Relaxed structures: MgNi2In

The outermost plane of In on both faces of a (10-10) film of MgNi2In was replaced by Al, Ga or Tl. The film has 24 atoms in its cell. They relaxed, at the in-plane lattice that an earlier step gave it.

A (10-10) film of MgNi2In, about 11 Å thick (on the ordered crystal's own axes), relaxed in PBEsol:
24
Lattice="4.2621 0 0 0 7.5518 0 0 0 22.843" pbc="T T F"
In 0 1.888 6.567
Ni 0 4.495 6.701
Ni 0 6.833 6.701
Mg 2.131 3.898 7.677
Mg 2.131 7.43 7.677
Ni 0 0.674 8.935
Ni 0 3.102 8.935
In 0 5.664 9.062
In 2.131 1.888 10.127
Ni 2.131 4.467 10.228
Ni 2.131 6.861 10.228
Mg 0 0 11.421
Mg 0 3.776 11.421
Ni 2.131 0.691 12.615
Ni 2.131 3.085 12.615
In 2.131 5.664 12.716
In 0 1.888 13.781
Ni 0 4.45 13.907
Ni 0 6.877 13.907
Mg 2.131 0.122 15.166
Mg 2.131 3.654 15.166
Ni 0 0.719 16.142
Ni 0 3.057 16.142
In 0 5.664 16.275

A (10-10) film of MgNi2In, about 11 Å thick (on the ordered crystal's own axes), relaxed in r2SCAN:
24
Lattice="4.2621 0 0 0 7.5518 0 0 0 22.843" pbc="T T F"
In 0 1.888 6.532
Ni 0 4.495 6.667
Ni 0 6.833 6.667
Mg 2.131 3.907 7.663
Mg 2.131 7.42 7.663
Ni 0 0.678 8.916
Ni 0 3.098 8.916
In 0 5.664 9.038
In 2.131 1.888 10.115
Ni 2.131 4.473 10.225
Ni 2.131 6.855 10.225
Mg 0 0 11.421
Mg 0 3.776 11.421
Ni 2.131 0.697 12.618
Ni 2.131 3.079 12.618
In 2.131 5.664 12.728
In 0 1.888 13.805
Ni 0 4.454 13.927
Ni 0 6.874 13.927
Mg 2.131 0.132 15.18
Mg 2.131 3.644 15.18
Ni 0 0.719 16.176
Ni 0 3.057 16.176
In 0 5.664 16.311

A (10-10) film of MgNi2In, about 11 Å thick (on the ordered crystal's own axes), with Al for the outermost In, relaxed in PBEsol:
24
Lattice="4.2621 0 0 0 7.5518 0 0 0 22.7081" pbc="T T F"
Ni 0 4.435 6.639
Ni 0 6.893 6.639
Al 0 1.888 6.804
Mg 2.131 3.856 7.61
Mg 2.131 7.471 7.61
Ni 0 0.671 8.863
Ni 0 3.105 8.863
In 0 5.664 8.98
In 2.131 1.888 10.074
Ni 2.131 4.465 10.154
Ni 2.131 6.863 10.154
Mg 0 0 11.354
Mg 0 3.776 11.354
Ni 2.131 0.689 12.554
Ni 2.131 3.087 12.554
In 2.131 5.664 12.634
In 0 1.888 13.728
Ni 0 4.447 13.845
Ni 0 6.881 13.845
Mg 2.131 0.08 15.098
Mg 2.131 3.696 15.098
Al 0 5.664 15.905
Ni 0 0.659 16.069
Ni 0 3.117 16.069

A (10-10) film of MgNi2In, about 11 Å thick (on the ordered crystal's own axes), with Al for the outermost In, relaxed in r2SCAN:
24
Lattice="4.2621 0 0 0 7.5518 0 0 0 22.7081" pbc="T T F"
Ni 0 4.426 6.605
Ni 0 6.902 6.605
Al 0 1.888 6.783
Mg 2.131 3.855 7.596
Mg 2.131 7.473 7.596
Ni 0 0.673 8.843
Ni 0 3.103 8.843
In 0 5.664 8.953
In 2.131 1.888 10.068
Ni 2.131 4.47 10.149
Ni 2.131 6.858 10.149
Mg 0 0 11.354
Mg 0 3.776 11.354
Ni 2.131 0.694 12.559
Ni 2.131 3.082 12.559
In 2.131 5.664 12.641
In 0 1.888 13.755
Ni 0 4.449 13.865
Ni 0 6.879 13.865
Mg 2.131 0.079 15.112
Mg 2.131 3.697 15.112
Al 0 5.664 15.925
Ni 0 0.65 16.103
Ni 0 3.126 16.103

A (10-10) film of MgNi2In, about 11 Å thick (on the ordered crystal's own axes), with Ga for the outermost In, relaxed in PBEsol:
24
Lattice="4.2621 0 0 0 7.5518 0 0 0 22.7081" pbc="T T F"
Ni 0 4.434 6.641
Ni 0 6.894 6.641
Ga 0 1.888 6.792
Mg 2.131 3.824 7.603
Mg 2.131 7.504 7.603
Ni 0 0.671 8.871
Ni 0 3.105 8.871
In 0 5.664 8.968
In 2.131 1.888 10.089
Ni 2.131 4.465 10.145
Ni 2.131 6.863 10.145
Mg 0 0 11.354
Mg 0 3.776 11.354
Ni 2.131 0.689 12.563
Ni 2.131 3.087 12.563
In 2.131 5.664 12.619
In 0 1.888 13.741
Ni 0 4.447 13.837
Ni 0 6.881 13.837
Mg 2.131 0.048 15.105
Mg 2.131 3.728 15.105
Ga 0 5.664 15.916
Ni 0 0.658 16.067
Ni 0 3.118 16.067

A (10-10) film of MgNi2In, about 11 Å thick (on the ordered crystal's own axes), with Ga for the outermost In, relaxed in r2SCAN:
24
Lattice="4.2621 0 0 0 7.5518 0 0 0 22.7081" pbc="T T F"
Ni 0 4.426 6.608
Ni 0 6.901 6.608
Ga 0 1.888 6.77
Mg 2.131 3.824 7.59
Mg 2.131 7.504 7.59
Ni 0 0.673 8.852
Ni 0 3.103 8.852
In 0 5.664 8.939
In 2.131 1.888 10.082
Ni 2.131 4.47 10.141
Ni 2.131 6.857 10.141
Mg 0 0 11.354
Mg 0 3.776 11.354
Ni 2.131 0.695 12.567
Ni 2.131 3.081 12.567
In 2.131 5.664 12.626
In 0 1.888 13.769
Ni 0 4.449 13.856
Ni 0 6.879 13.856
Mg 2.131 0.048 15.118
Mg 2.131 3.728 15.118
Ga 0 5.664 15.938
Ni 0 0.651 16.1
Ni 0 3.125 16.1

A (10-10) film of MgNi2In, about 11 Å thick (on the ordered crystal's own axes), with Tl for the outermost In, relaxed in PBEsol:
24
Lattice="4.2621 0 0 0 7.5518 0 0 0 22.7081" pbc="T T F"
Tl 0 1.888 6.369
Ni 0 4.503 6.633
Ni 0 6.825 6.633
Mg 2.131 3.893 7.617
Mg 2.131 7.435 7.617
Ni 0 0.677 8.873
Ni 0 3.099 8.873
In 0 5.664 8.993
In 2.131 1.888 10.054
Ni 2.131 4.469 10.166
Ni 2.131 6.858 10.166
Mg 0 0 11.354
Mg 0 3.776 11.354
Ni 2.131 0.693 12.542
Ni 2.131 3.083 12.542
In 2.131 5.664 12.654
In 0 1.888 13.715
Ni 0 4.453 13.835
Ni 0 6.875 13.835
Mg 2.131 0.117 15.091
Mg 2.131 3.659 15.091
Ni 0 0.727 16.075
Ni 0 3.049 16.075
Tl 0 5.664 16.339

A (10-10) film of MgNi2In, about 11 Å thick (on the ordered crystal's own axes), with Tl for the outermost In, relaxed in r2SCAN:
24
Lattice="4.2621 0 0 0 7.5518 0 0 0 22.7081" pbc="T T F"
Tl 0 1.888 6.32
Ni 0 4.503 6.599
Ni 0 6.825 6.599
Mg 2.131 3.91 7.608
Mg 2.131 7.418 7.608
Ni 0 0.681 8.853
Ni 0 3.095 8.853
In 0 5.664 8.972
In 2.131 1.888 10.037
Ni 2.131 4.476 10.167
Ni 2.131 6.852 10.167
Mg 0 0 11.354
Mg 0 3.776 11.354
Ni 2.131 0.7 12.541
Ni 2.131 3.076 12.541
In 2.131 5.664 12.671
In 0 1.888 13.736
Ni 0 4.457 13.855
Ni 0 6.871 13.855
Mg 2.131 0.134 15.1
Mg 2.131 3.642 15.1
Ni 0 0.727 16.109
Ni 0 3.049 16.109
Tl 0 5.664 16.388
